Relaxed structures: WMoS3Te

Biaxial strain was applied to WMoS3Te in the (010) plane. Positive strain is tensile. Indices refer to the conventional cell of the ordered crystal (Imm2). The atoms and the rest of the lattice relaxed, so that the only stress is the imposed one.

WMoS3Te (Imm2), -0.75% biaxial strain in the (010) plane, relaxed in PBE+D3(BJ) (VASP):
{"group": "Imm2", "cell": {"a": 3.211, "b": 25.742, "c": 5.516}, "sites": [["Mo", "2a", 0, 0, 0.3343], ["Mo", "2b", 0, 0.5, 0.3356], ["S", "4d", 0, 0.06, 0.6676], ["S", "4d", 0, 0.1908, 0.3325], ["S", "4d", 0, 0.4396, 0.67], ["Te", "4d", 0, 0.3271, 0.3304], ["W", "4d", 0, 0.2503, 0.6647]]}

WMoS3Te (Imm2), -1.5% biaxial strain in the (010) plane, relaxed in PBE+D3(BJ) (VASP):
{"group": "Imm2", "cell": {"a": 3.187, "b": 25.819, "c": 5.475}, "sites": [["Mo", "2a", 0, 0, 0.6655], ["Mo", "2b", 0, 0.5, 0.6642], ["S", "4d", 0, 0.0601, 0.3323], ["S", "4d", 0, 0.1906, 0.6678], ["S", "4d", 0, 0.4394, 0.3298], ["Te", "4d", 0, 0.3273, 0.6698], ["W", "4d", 0, 0.2503, 0.3356]]}

WMoS3Te (Imm2), -2.25% biaxial strain in the (010) plane, relaxed in PBE+D3(BJ) (VASP):
{"group": "Imm2", "cell": {"a": 3.162, "b": 25.899, "c": 5.433}, "sites": [["Mo", "2a", 0, 0, 0.3345], ["Mo", "2b", 0, 0.5, 0.3358], ["S", "4d", 0, 0.0603, 0.6677], ["S", "4d", 0, 0.1904, 0.3322], ["S", "4d", 0, 0.4393, 0.6702], ["Te", "4d", 0, 0.3275, 0.3303], ["W", "4d", 0, 0.2504, 0.6644]]}

WMoS3Te (Imm2), -2.25% biaxial strain in the (010) plane, other dimensions held, relaxed in PBE+D3(BJ) (VASP):
{"group": "Imm2", "cell": {"a": 3.162, "b": 25.667, "c": 5.433}, "sites": [["Mo", "2a", 0, 0, 0.3344], ["Mo", "2b", 0, 0.5, 0.3359], ["S", "4d", 0, 0.0607, 0.6676], ["S", "4d", 0, 0.1898, 0.3323], ["S", "4d", 0, 0.4388, 0.6704], ["Te", "4d", 0, 0.328, 0.3301], ["W", "4d", 0, 0.2504, 0.6644]]}
